Relaxed structures: K3B6O10Br

In K3B6O10Br, one K atom in 6 was replaced by Na, Rb or Sr. All runs used one cell of 40 atoms, in which the atoms and the lattice relaxed.

K3B6O10Br (R3m), relaxed in HSE06:
{"group": "R3m", "cell": {"a": 10.124, "c": 8.944}, "sites": [["B", "9b", 0.0349, 0.5175, 0.2216], ["B", "9b", 0.1746, 0.0873, 0.6715], ["Br", "3a", 0, 0, 0.2166], ["K", "9b", 0.0269, 0.5134, 0.6672], ["O", "3a", 0, 0, 0.6678], ["O", "9b", 0.2206, 0.4413, 0.4925], ["O", "18c", 0.1014, 0.434, 0.2592]]}

K3B6O10Br (R3m), relaxed in PBEsol:
{"group": "R3m", "cell": {"a": 10.104, "c": 8.894}, "sites": [["B", "9b", 0.0329, 0.5165, 0.2217], ["B", "9b", 0.1744, 0.0872, 0.6705], ["Br", "3a", 0, 0, 0.2189], ["K", "9b", 0.0275, 0.5137, 0.6689], ["O", "3a", 0, 0, 0.663], ["O", "9b", 0.2216, 0.1108, 0.8272], ["O", "18c", 0.0998, 0.432, 0.2586]]}

K3B6O10Br (R3m), relaxed in r2SCAN:
{"group": "R3m", "cell": {"a": 10.109, "c": 8.875}, "sites": [["B", "9b", 0.0332, 0.5166, 0.2215], ["B", "9b", 0.1745, 0.0873, 0.6704], ["Br", "3a", 0, 0, 0.2217], ["K", "9b", 0.028, 0.514, 0.6686], ["O", "3a", 0, 0, 0.6636], ["O", "9b", 0.2222, 0.4443, 0.4937], ["O", "18c", 0.1001, 0.4327, 0.2584]]}

Na substituting for K in K3B6O10Br (R3m), 1 in 6, relaxed in HSE06:
40
Lattice="-0.0052 -5.7804 -5.9518 5.0758 -2.9305 5.9957 -5.0034 -2.8947 5.9518" pbc="T T T"
Br -0.087 -5.733 -3.944
O 3.343 -7.714 -1.555
O -3.301 -7.791 -1.543
O 0.088 -1.921 -1.543
B -2.24 -7.121 -0.995
B 2.26 -7.088 -0.992
B 0.038 -3.175 -0.995
O -2.321 -5.784 -0.768
O -1.16 -3.774 -0.768
O 1.167 -7.823 -0.66
O 2.35 -5.774 -0.66
O -1.171 -7.841 -0.564
O 1.196 -3.741 -0.564
O 0.006 -5.787 -0.002
B -1.314 -5.025 -0.033
B 0.021 -7.308 0.085
B 1.331 -5.039 0.085
O -1.723 -4.789 1.336
O 0.092 -7.714 1.472
O 1.718 -4.898 1.472
B -2.798 -4.168 1.912
B 0.069 -8.954 2.047
B 2.781 -4.258 2.047
O -1.121 -9.564 2.307
O -3.884 -4.908 2.258
O -2.7 -2.857 2.258
O 2.714 -2.922 2.307
O 1.239 -9.517 2.456
O 3.853 -4.99 2.456
K -2.28 -7.102 2.997
K 0.002 -3.15 2.997
Na 2.461 -7.204 3.215
Br 0.176 -5.885 4.822
K 0.033 -8.963 5.999
K -2.654 -4.251 6.014
K 2.77 -4.222 5.999
O 0.046 -5.81 8.949
B 0.054 -7.337 9.021
B -1.27 -5.05 8.97
B 1.372 -5.053 9.021

Na substituting for K in K3B6O10Br (R3m), 1 in 6, relaxed in PBEsol:
40
Lattice="-0.0027 -5.7796 -5.9128 5.0611 -2.922 5.9464 -5.0039 -2.8921 5.9128" pbc="T T T"
Br -0.074 -5.738 -3.909
O -3.336 -7.787 -1.518
O 3.368 -7.726 -1.532
O 0.069 -1.889 -1.518
B -2.258 -7.117 -0.986
B 2.272 -7.093 -0.986
B 0.028 -3.157 -0.986
O -2.344 -5.773 -0.753
O -1.179 -3.755 -0.753
O 1.171 -7.835 -0.662
O 2.364 -5.768 -0.662
O -1.176 -7.847 -0.578
O 1.201 -3.729 -0.578
O 0.005 -5.784 -0.048
B -1.314 -5.022 -0.031
B 0.017 -7.301 0.069
B 1.325 -5.036 0.069
O -1.685 -4.808 1.355
O 0.08 -7.678 1.468
O 1.683 -4.902 1.468
B -2.772 -4.181 1.919
B 0.06 -8.936 2.023
B 2.762 -4.256 2.023
O -1.14 -9.544 2.286
O -3.866 -4.927 2.256
O -2.672 -2.86 2.256
O 2.689 -2.913 2.286
O 1.243 -9.508 2.403
O 3.849 -4.994 2.403
K -2.279 -7.103 2.976
K 0.005 -3.147 2.976
Na 2.424 -7.181 3.171
Br 0.152 -5.869 4.794
K 0.021 -8.951 5.973
K -2.669 -4.24 5.968
K 2.755 -4.214 5.973
O 0.038 -5.803 8.838
B 0.043 -7.326 8.944
B -1.277 -5.044 8.901
B 1.359 -5.046 8.944

Na substituting for K in K3B6O10Br (R3m), 1 in 6, relaxed in r2SCAN:
40
Lattice="-0.0055 -5.7807 -5.8841 5.0686 -2.9264 5.9237 -5.0035 -2.8951 5.8841" pbc="T T T"
Br -0.086 -5.734 -3.867
O -3.33 -7.795 -1.505
O 3.364 -7.726 -1.523
O 0.077 -1.895 -1.505
B -2.257 -7.122 -0.978
B 2.271 -7.095 -0.983
B 0.03 -3.16 -0.978
O -2.337 -5.78 -0.76
O -1.172 -3.762 -0.76
O 1.17 -7.831 -0.662
O 2.358 -5.774 -0.662
O -1.179 -7.845 -0.561
O 1.195 -3.732 -0.561
O 0.005 -5.787 -0.039
B -1.316 -5.024 -0.038
B 0.02 -7.304 0.074
B 1.327 -5.041 0.074
O -1.693 -4.807 1.344
O 0.095 -7.686 1.471
O 1.695 -4.915 1.471
B -2.776 -4.181 1.905
B 0.068 -8.942 2.02
B 2.769 -4.264 2.02
O -3.868 -4.923 2.24
O -2.68 -2.864 2.24
O -1.128 -9.554 2.272
O 2.701 -2.922 2.272
O 1.243 -9.515 2.407
O 3.852 -4.995 2.407
K -2.279 -7.101 2.952
K 0.001 -3.152 2.952
Na 2.42 -7.181 3.149
Br 0.15 -5.87 4.804
K 0.024 -8.962 5.936
K -2.665 -4.246 5.934
K 2.764 -4.216 5.936
O 0.044 -5.809 8.806
B 0.05 -7.334 8.909
B -1.271 -5.05 8.857
B 1.368 -5.052 8.909

Rb substituting for K in K3B6O10Br (R3m), 1 in 6, relaxed in HSE06:
40
Lattice="0.0027 -5.8697 -6.0142 5.0435 -2.9119 5.9892 -5.0847 -2.9325 6.0142" pbc="T T T"
Br 0.046 -5.895 -4.111
O 3.352 -7.803 -1.564
O -3.37 -7.733 -1.604
O -0.07 -2.017 -1.604
B 2.268 -7.178 -1.002
B -2.275 -7.149 -1.02
B -0.028 -3.258 -1.02
O -1.166 -7.886 -0.749
O 1.173 -7.908 -0.663
O 2.353 -5.864 -0.663
O 1.164 -3.85 -0.749
O -2.365 -5.859 -0.595
O -1.19 -3.824 -0.595
B -0.015 -7.404 0.012
O -0.002 -5.867 0.024
B 1.322 -5.087 0.012
B -1.327 -5.102 0.098
O -0.083 -7.882 1.379
O 1.702 -4.789 1.379
O -1.702 -4.885 1.484
B -0.05 -9.126 1.954
B -2.79 -4.258 2.038
B 2.797 -4.195 1.954
O 1.138 -9.72 2.241
O 3.905 -4.928 2.241
O -1.218 -9.686 2.364
O -3.889 -4.985 2.372
O -2.709 -2.942 2.372
O 2.697 -2.904 2.364
K -2.353 -7.226 3.015
Rb 2.301 -7.197 2.968
K 0 -3.151 3.015
Br -0.075 -5.825 4.967
K -0.02 -9.003 6.01
K -2.768 -4.27 6.004
K 2.705 -4.283 6.01
B -0.035 -7.385 9.028
O -0.026 -5.853 9.033
B 1.296 -5.079 9.028
B -1.356 -5.085 9.081

Rb substituting for K in K3B6O10Br (R3m), 1 in 6, relaxed in PBEsol:
40
Lattice="-0.0001 -5.852 -5.9816 5.0396 -2.9096 5.9657 -5.0679 -2.9261 5.9816" pbc="T T T"
Br 0.042 -5.876 -4.07
O -3.389 -7.737 -1.579
O -0.062 -1.974 -1.579
O 3.371 -7.799 -1.544
B 2.276 -7.166 -0.997
B -2.285 -7.143 -1.008
B -0.025 -3.228 -1.008
O -1.172 -7.888 -0.735
O 1.174 -7.905 -0.666
O 2.365 -5.842 -0.666
O 1.177 -3.819 -0.735
O -2.377 -5.84 -0.601
O -1.199 -3.8 -0.601
B -0.013 -7.384 0.011
O -0.002 -5.851 -0.016
B 1.32 -5.075 0.011
B -1.323 -5.088 0.087
O -0.069 -7.826 1.392
O 1.675 -4.805 1.392
O -1.67 -4.888 1.484
B -0.041 -9.083 1.954
B -2.769 -4.253 2.024
B 2.778 -4.201 1.954
O 1.157 -9.675 2.246
O 3.889 -4.943 2.246
O -1.221 -9.649 2.345
O -3.875 -4.989 2.348
O -2.685 -2.927 2.348
O 2.678 -2.896 2.345
K -2.338 -7.205 3.013
Rb 2.305 -7.183 2.976
K 0.003 -3.151 3.013
Br -0.057 -5.819 4.947
K -0.014 -8.992 5.994
K -2.753 -4.263 5.993
K 2.712 -4.27 5.994
O -0.017 -5.842 8.947
B -0.025 -7.37 8.983
B -1.343 -5.077 9.025
B 1.302 -5.071 8.983

Rb substituting for K in K3B6O10Br (R3m), 1 in 6, relaxed in r2SCAN:
40
Lattice="0.0045 -5.8757 -5.9425 5.0409 -2.9104 5.912 -5.0907 -2.934 5.9425" pbc="T T T"
Br 0.044 -5.899 -4.017
O -3.395 -7.746 -1.57
O -0.076 -1.996 -1.57
O 3.377 -7.823 -1.525
B -2.287 -7.159 -1.007
B 2.281 -7.19 -0.989
B -0.03 -3.249 -1.007
O -1.171 -7.898 -0.759
O 1.168 -3.847 -0.759
O 1.178 -7.922 -0.663
O 2.363 -5.869 -0.663
O -2.376 -5.865 -0.581
O -1.195 -3.82 -0.581
B -0.017 -7.408 -0.001
O -0.002 -5.872 -0.008
B 1.321 -5.091 -0.001
B -1.324 -5.108 0.099
O -0.093 -7.864 1.374
O 1.678 -4.797 1.374
O -1.678 -4.905 1.494
B -0.057 -9.121 1.926
B 2.785 -4.2 1.926
B -2.779 -4.269 2.021
O 1.138 -9.72 2.194
O 3.9 -4.935 2.194
O -1.228 -9.685 2.332
O -3.887 -4.997 2.338
O -2.702 -2.945 2.338
O 2.687 -2.903 2.332
Rb 2.289 -7.195 2.925
K -2.35 -7.228 2.967
K -0.002 -3.16 2.967
Br -0.085 -5.824 4.946
K -0.027 -9.015 5.925
K -2.787 -4.264 5.926
K 2.707 -4.279 5.925
B -0.042 -7.386 8.905
O -0.032 -5.855 8.89
B 1.289 -5.08 8.905
B -1.36 -5.088 8.967

Sr substituting for K in K3B6O10Br (R3m), 1 in 6, spin-polarized, relaxed in HSE06:
40
Lattice="-0.0075 -5.8043 -5.8462 5.1368 -2.9658 5.9128 -5.0229 -2.9087 5.8462" pbc="T T T"
Br -0.006 -5.805 -3.835
O -3.303 -7.866 -1.496
O 0.13 -1.92 -1.496
O 3.418 -7.782 -1.437
B -2.243 -7.178 -0.97
B 0.064 -3.181 -0.97
O -2.289 -5.82 -0.863
O -1.135 -3.821 -0.863
O 1.127 -7.85 -0.68
O 2.331 -5.764 -0.68
B 2.39 -7.189 -0.641
O -1.204 -7.883 -0.461
O 1.194 -3.729 -0.461
B -1.302 -5.057 -0.088
O 0.004 -5.811 0.027
B 0.04 -7.349 0.086
B 1.354 -5.074 0.086
O -1.768 -4.788 1.253
O 0.142 -7.748 1.519
O 1.75 -4.962 1.519
B -2.842 -4.168 1.826
B 0.07 -9.012 2.052
B 2.809 -4.267 2.052
O -3.93 -4.908 2.177
O -2.745 -2.855 2.177
O -1.112 -9.62 2.298
O 2.744 -2.94 2.298
O 1.248 -9.573 2.47
O 3.884 -5.007 2.47
Sr 2.472 -7.236 2.786
K -2.301 -7.171 2.969
K 0.03 -3.135 2.969
Br 0.271 -5.965 4.722
K 0.041 -9.08 5.872
K -2.641 -4.284 5.927
K 2.853 -4.208 5.872
O 0.075 -5.852 8.813
B 0.096 -7.364 8.889
B -1.277 -5.071 8.893
B 1.395 -5.115 8.889

Sr substituting for K in K3B6O10Br (R3m), 1 in 6, spin-polarized, relaxed in PBEsol:
40
Lattice="-0.0078 -5.7959 -5.8032 5.1302 -2.9619 5.87 -5.0155 -2.9047 5.8032" pbc="T T T"
Br -0.016 -5.791 -3.773
O -3.325 -7.869 -1.471
O 0.129 -1.886 -1.471
O 3.441 -7.787 -1.408
B -2.251 -7.175 -0.966
B 0.065 -3.163 -0.966
O -2.301 -5.809 -0.866
O -1.143 -3.803 -0.866
O 1.139 -7.858 -0.677
O 2.352 -5.758 -0.677
B 2.402 -7.187 -0.632
O -1.2 -7.888 -0.469
O 1.208 -3.717 -0.469
B -1.297 -5.052 -0.099
O 0.009 -5.806 -0.015
B 0.044 -7.338 0.078
B 1.354 -5.07 0.078
O -1.739 -4.796 1.255
O 0.138 -7.704 1.521
O 1.717 -4.968 1.521
B -2.826 -4.169 1.811
B 0.067 -8.982 2.04
B 2.788 -4.268 2.04
O -3.92 -4.917 2.155
O -2.725 -2.847 2.155
O -1.125 -9.591 2.28
O 2.72 -2.931 2.28
O 1.256 -9.548 2.444
O 3.874 -5.014 2.444
Sr 2.462 -7.222 2.78
K -2.288 -7.151 2.955
K 0.026 -3.144 2.955
Br 0.291 -5.968 4.71
K 0.042 -9.073 5.842
K 2.855 -4.201 5.842
K -2.662 -4.263 5.901
O 0.071 -5.842 8.708
B 0.095 -7.351 8.816
B -1.273 -5.065 8.821
B 1.391 -5.107 8.816

Sr substituting for K in K3B6O10Br (R3m), 1 in 6, spin-polarized, relaxed in r2SCAN:
40
Lattice="-0.0121 -5.8043 -5.7807 5.1361 -2.9653 5.8502 -5.0206 -2.9126 5.7807" pbc="T T T"
Br -0.008 -5.807 -3.766
O -3.333 -7.87 -1.462
O 0.116 -1.895 -1.462
O 3.44 -7.797 -1.398
B -2.258 -7.183 -0.959
B 0.059 -3.17 -0.959
O -2.304 -5.82 -0.852
O -1.145 -3.811 -0.852
O 1.134 -7.864 -0.675
O 2.345 -5.767 -0.675
B 2.404 -7.199 -0.611
O -1.206 -7.891 -0.471
O 1.198 -3.727 -0.471
B -1.299 -5.061 -0.089
O 0.006 -5.815 -0.007
B 0.041 -7.352 0.074
B 1.355 -5.076 0.074
O -1.74 -4.806 1.264
O 0.131 -7.727 1.517
O 1.725 -4.966 1.517
B -2.826 -4.18 1.814
B 0.062 -9.003 2.031
B 2.795 -4.269 2.031
O -3.92 -4.922 2.153
O -2.73 -2.861 2.153
O -1.124 -9.612 2.274
O 2.73 -2.938 2.274
O 1.248 -9.571 2.43
O 3.88 -5.012 2.43
Sr 2.462 -7.232 2.765
K -2.294 -7.164 2.925
K 0.025 -3.148 2.925
Br 0.258 -5.96 4.723
K 0.045 -9.078 5.808
K 2.852 -4.217 5.808
K -2.645 -4.284 5.855
O 0.075 -5.855 8.683
B 0.095 -7.363 8.785
B -1.277 -5.074 8.794
B 1.392 -5.117 8.785
